Relaxed structures: K2AuBr4

In K2AuBr4, a fraction x of the K atoms was replaced by Rb. Every composition used one cell of 7 atoms with 2 of these sites, and the atoms and the lattice relaxed.

K2AuBr4 (P4/mmm), relaxed in PBEsol (GPAW):
{"group": "P4/mmm", "cell": {"a": 7.375, "c": 4.27}, "sites": [["Au", "1a", 0, 0, 0], ["Br", "4j", 0.2463, 0.2463, 0], ["K", "2e", 0, 0.5, 0.5]]}

K2AuBr4 (P4/mmm), relaxed in WC (Quantum ESPRESSO):
{"group": "P4/mmm", "cell": {"a": 7.396, "c": 4.308}, "sites": [["Au", "1a", 0, 0, 0], ["Br", "4j", 0.2449, 0.2449, 0], ["K", "2e", 0, 0.5, 0.5]]}

K2AuBr4 (P4/mmm), relaxed in vdW-DF3-opt1 (Quantum ESPRESSO):
{"group": "P4/mmm", "cell": {"a": 7.331, "c": 4.15}, "sites": [["Au", "1a", 0, 0, 0], ["Br", "4j", 0.2486, 0.2486, 0], ["K", "2e", 0, 0.5, 0.5]]}

K2AuBr4 (P4/mmm), relaxed in rSCAN (VASP):
{"group": "P4/mmm", "cell": {"a": 7.481, "c": 4.27}, "sites": [["Au", "1a", 0, 0, 0], ["Br", "4j", 0.2436, 0.2436, 0], ["K", "2e", 0, 0.5, 0.5]]}

RbKAuBr4 (Pmmm), relaxed in PBEsol (GPAW):
{"group": "Pmmm", "cell": {"a": 4.385, "b": 7.342, "c": 7.58}, "sites": [["Au", "1a", 0, 0, 0], ["Br", "4u", 0, 0.2498, 0.2376], ["K", "1f", 0.5, 0.5, 0], ["Rb", "1d", 0.5, 0, 0.5]]}

RbKAuBr4 (Pmmm), relaxed in WC (Quantum ESPRESSO):
{"group": "Pmmm", "cell": {"a": 4.418, "b": 7.358, "c": 7.6}, "sites": [["Au", "1a", 0, 0, 0], ["Br", "4u", 0, 0.2483, 0.2366], ["K", "1f", 0.5, 0.5, 0], ["Rb", "1d", 0.5, 0, 0.5]]}

RbKAuBr4 (Pmmm), relaxed in vdW-DF3-opt1 (Quantum ESPRESSO):
{"group": "Pmmm", "cell": {"a": 4.27, "b": 7.321, "c": 7.51}, "sites": [["Au", "1a", 0, 0, 0], ["Br", "4u", 0, 0.252, 0.2402], ["K", "1f", 0.5, 0.5, 0], ["Rb", "1d", 0.5, 0, 0.5]]}

RbKAuBr4 (Pmmm), relaxed in rSCAN (VASP):
{"group": "Pmmm", "cell": {"a": 4.383, "b": 7.446, "c": 7.712}, "sites": [["Au", "1a", 0, 0, 0], ["Br", "4u", 0, 0.2471, 0.2344], ["K", "1f", 0.5, 0.5, 0], ["Rb", "1d", 0.5, 0, 0.5]]}

Rb2AuBr4 (P4/mmm), relaxed in PBEsol (GPAW):
{"group": "P4/mmm", "cell": {"a": 7.508, "c": 4.528}, "sites": [["Au", "1a", 0, 0, 0], ["Br", "4j", 0.2422, 0.2422, 0], ["Rb", "2e", 0, 0.5, 0.5]]}

Rb2AuBr4 (P4/mmm), relaxed in vdW-DF3-opt1 (Quantum ESPRESSO):
{"group": "P4/mmm", "cell": {"a": 7.464, "c": 4.424}, "sites": [["Au", "1a", 0, 0, 0], ["Br", "4j", 0.2446, 0.2446, 0], ["Rb", "2e", 0, 0.5, 0.5]]}
